Relaxed structures: Ag3NbS2TeSe

Biaxial strain was applied to Ag3NbS2TeSe in the (001) plane. Positive strain is tensile. Indices refer to the conventional cell of the ordered crystal (Cm). The atoms and the rest of the lattice relaxed, so that the only stress is the imposed one.

Ag3NbS2TeSe (Cm), -2% biaxial strain in the (001) plane, relaxed in r2SCAN (our DFT code):
{"group": "Cm", "cell": {"a": 8.245, "b": 8.857, "c": 6.222, "beta": 93.15}, "sites": [["Ag", "2a", 0.0006, 0, 0.9952], ["Ag", "4b", 0.249, 0.2456, 0.4953], ["Nb", "2a", 0.4953, 0.5, 0.4942], ["S", "4b", 0.4903, 0.2884, 0.2729], ["Se", "2a", 0.2542, 0.5, 0.7144], ["Te", "2a", 0.2713, 0, 0.761]]}

Ag3NbS2TeSe (Cm), -2% biaxial strain in the (001) plane, relaxed in PBEsol (our DFT code):
{"group": "Cm", "cell": {"a": 8.084, "b": 8.671, "c": 6.099, "beta": 92.77}, "sites": [["Ag", "2a", 0.0003, 0, 0.0026], ["Ag", "4b", 0.2511, 0.2528, 0.5058], ["Nb", "2a", 0.0044, 0, 0.5056], ["S", "4b", 0.0088, 0.2162, 0.7316], ["Se", "2a", 0.2507, 0, 0.2794], ["Te", "2a", 0.2246, 0.5, 0.2363]]}

Ag3NbS2TeSe (Cm), -2% biaxial strain in the (001) plane, relaxed in vdW-DF3-opt1 (Quantum ESPRESSO):
{"group": "Cm", "cell": {"a": 8.09, "b": 8.701, "c": 6.107, "beta": 93.58}, "sites": [["Ag", "2a", 0.0002, 0, 0.9962], ["Ag", "4b", 0.2496, 0.2457, 0.495], ["Nb", "2a", 0.495, 0.5, 0.4938], ["S", "4b", 0.4892, 0.2835, 0.2666], ["Se", "2a", 0.2478, 0.5, 0.7178], ["Te", "2a", 0.2793, 0, 0.7701]]}

Ag3NbS2TeSe (Cm), -1% biaxial strain in the (001) plane, relaxed in r2SCAN (our DFT code):
{"group": "Cm", "cell": {"a": 8.329, "b": 8.947, "c": 6.194, "beta": 93.04}, "sites": [["Ag", "2a", 0.4993, 0.5, 0.0048], ["Ag", "4b", 0.2513, 0.254, 0.5049], ["Nb", "2a", 0.0046, 0, 0.5057], ["S", "4b", 0.0093, 0.2102, 0.7261], ["Se", "2a", 0.2441, 0, 0.2859], ["Te", "2a", 0.2307, 0.5, 0.2405]]}

Ag3NbS2TeSe (Cm), -1% biaxial strain in the (001) plane, relaxed in PBEsol (our DFT code):
{"group": "Cm", "cell": {"a": 8.166, "b": 8.76, "c": 6.071, "beta": 92.7}, "sites": [["Ag", "2a", 0.0002, 0, 0.0025], ["Ag", "4b", 0.2513, 0.2525, 0.5059], ["Nb", "2a", 0.0043, 0, 0.5055], ["S", "4b", 0.0085, 0.2148, 0.7306], ["Se", "2a", 0.249, 0, 0.28], ["Te", "2a", 0.2267, 0.5, 0.2378]]}

Ag3NbS2TeSe (Cm), -1% biaxial strain in the (001) plane, relaxed in vdW-DF3-opt1 (Quantum ESPRESSO):
{"group": "Cm", "cell": {"a": 8.172, "b": 8.79, "c": 6.077, "beta": 93.45}, "sites": [["Ag", "2a", 0.0004, 0, 0.9963], ["Ag", "4b", 0.2492, 0.2464, 0.4948], ["Nb", "2a", 0.4951, 0.5, 0.494], ["S", "4b", 0.4896, 0.2849, 0.2677], ["Se", "2a", 0.2495, 0.5, 0.7177], ["Te", "2a", 0.2773, 0, 0.7681]]}

Ag3NbS2TeSe (Cm), +1% biaxial strain in the (001) plane, relaxed in r2SCAN (our DFT code):
{"group": "Cm", "cell": {"a": 8.498, "b": 9.128, "c": 6.141, "beta": 92.95}, "sites": [["Ag", "2a", 0.4992, 0.5, 0.0046], ["Ag", "4b", 0.2517, 0.2537, 0.505], ["Nb", "2a", 0.0044, 0, 0.5057], ["S", "4b", 0.0089, 0.2075, 0.7243], ["Se", "2a", 0.2406, 0, 0.2872], ["Te", "2a", 0.2346, 0.5, 0.2427]]}

Ag3NbS2TeSe (Cm), +1% biaxial strain in the (001) plane, relaxed in PBEsol (our DFT code):
{"group": "Cm", "cell": {"a": 8.331, "b": 8.937, "c": 6.021, "beta": 92.61}, "sites": [["Ag", "2a", 0.0002, 0, 0.0024], ["Ag", "4b", 0.2516, 0.2522, 0.5062], ["Nb", "2a", 0.0042, 0, 0.5054], ["S", "4b", 0.0081, 0.212, 0.7285], ["Se", "2a", 0.2455, 0, 0.2813], ["Te", "2a", 0.2309, 0.5, 0.2403]]}

Ag3NbS2TeSe (Cm), +1% biaxial strain in the (001) plane, relaxed in vdW-DF3-opt1 (Quantum ESPRESSO):
{"group": "Cm", "cell": {"a": 8.337, "b": 8.968, "c": 6.023, "beta": 93.27}, "sites": [["Ag", "2a", 0.0006, 0, 0.9963], ["Ag", "4b", 0.2487, 0.2471, 0.4945], ["Nb", "2a", 0.4953, 0.5, 0.4943], ["S", "4b", 0.4903, 0.2877, 0.2699], ["Se", "2a", 0.2529, 0.5, 0.7168], ["Te", "2a", 0.2732, 0, 0.765]]}

Ag3NbS2TeSe (Cm), +2% biaxial strain in the (001) plane, relaxed in r2SCAN (our DFT code):
{"group": "Cm", "cell": {"a": 8.582, "b": 9.218, "c": 6.118, "beta": 92.92}, "sites": [["Ag", "2a", 0.0007, 0, 0.9953], ["Ag", "4b", 0.2482, 0.2463, 0.495], ["Nb", "2a", 0.4957, 0.5, 0.4943], ["S", "4b", 0.4914, 0.2939, 0.2765], ["Se", "2a", 0.2611, 0.5, 0.7121], ["Te", "2a", 0.2634, 0, 0.7563]]}

Ag3NbS2TeSe (Cm), +2% biaxial strain in the (001) plane, relaxed in PBEsol (our DFT code):
{"group": "Cm", "cell": {"a": 8.414, "b": 9.025, "c": 5.999, "beta": 92.59}, "sites": [["Ag", "2a", 0.0002, 0, 0.0023], ["Ag", "4b", 0.2516, 0.2521, 0.5062], ["Nb", "2a", 0.0042, 0, 0.5054], ["S", "4b", 0.0079, 0.2105, 0.7276], ["Se", "2a", 0.2437, 0, 0.2822], ["Te", "2a", 0.2329, 0.5, 0.2413]]}

Ag3NbS2TeSe (Cm), +2% biaxial strain in the (001) plane, relaxed in vdW-DF3-opt1 (Quantum ESPRESSO):
{"group": "Cm", "cell": {"a": 8.42, "b": 9.057, "c": 5.999, "beta": 93.22}, "sites": [["Ag", "2a", 0.0006, 0, 0.9964], ["Ag", "4b", 0.2486, 0.2473, 0.4944], ["Nb", "2a", 0.4954, 0.5, 0.4944], ["S", "4b", 0.4906, 0.2891, 0.2709], ["Se", "2a", 0.2546, 0.5, 0.7162], ["Te", "2a", 0.2711, 0, 0.7637]]}

Ag3NbS2TeSe (Cm), +2% biaxial strain in the (001) plane, other dimensions held, relaxed in r2SCAN (our DFT code):
{"group": "Cm", "cell": {"a": 8.582, "b": 9.218, "c": 6.166, "beta": 93.06}, "sites": [["Ag", "2a", 0.499, 0.5, 0.0045], ["Ag", "4b", 0.2517, 0.2538, 0.505], ["Nb", "2a", 0.0044, 0, 0.5057], ["S", "4b", 0.0089, 0.2057, 0.7226], ["Se", "2a", 0.2382, 0, 0.289], ["Te", "2a", 0.2371, 0.5, 0.2444]]}

Ag3NbS2TeSe (Cm), +2% biaxial strain in the (001) plane, other dimensions held, relaxed in PBEsol (our DFT code):
{"group": "Cm", "cell": {"a": 8.414, "b": 9.025, "c": 6.045, "beta": 92.7}, "sites": [["Ag", "2a", 0.5, 0.5, 0.0021], ["Ag", "4b", 0.2515, 0.2522, 0.5062], ["Nb", "2a", 0.0042, 0, 0.5055], ["S", "4b", 0.0081, 0.2101, 0.7267], ["Se", "2a", 0.243, 0, 0.2832], ["Te", "2a", 0.2335, 0.5, 0.2421]]}

Ag3NbS2TeSe (Cm), +2% biaxial strain in the (001) plane, other dimensions held, relaxed in vdW-DF3-opt1 (Quantum ESPRESSO):
{"group": "Cm", "cell": {"a": 8.42, "b": 9.057, "c": 6.05, "beta": 93.4}, "sites": [["Ag", "2a", 0.0009, 0, 0.9967], ["Ag", "4b", 0.2488, 0.247, 0.4944], ["Nb", "2a", 0.4953, 0.5, 0.4943], ["S", "4b", 0.4902, 0.2896, 0.2718], ["Se", "2a", 0.2555, 0.5, 0.7148], ["Te", "2a", 0.2704, 0, 0.763]]}
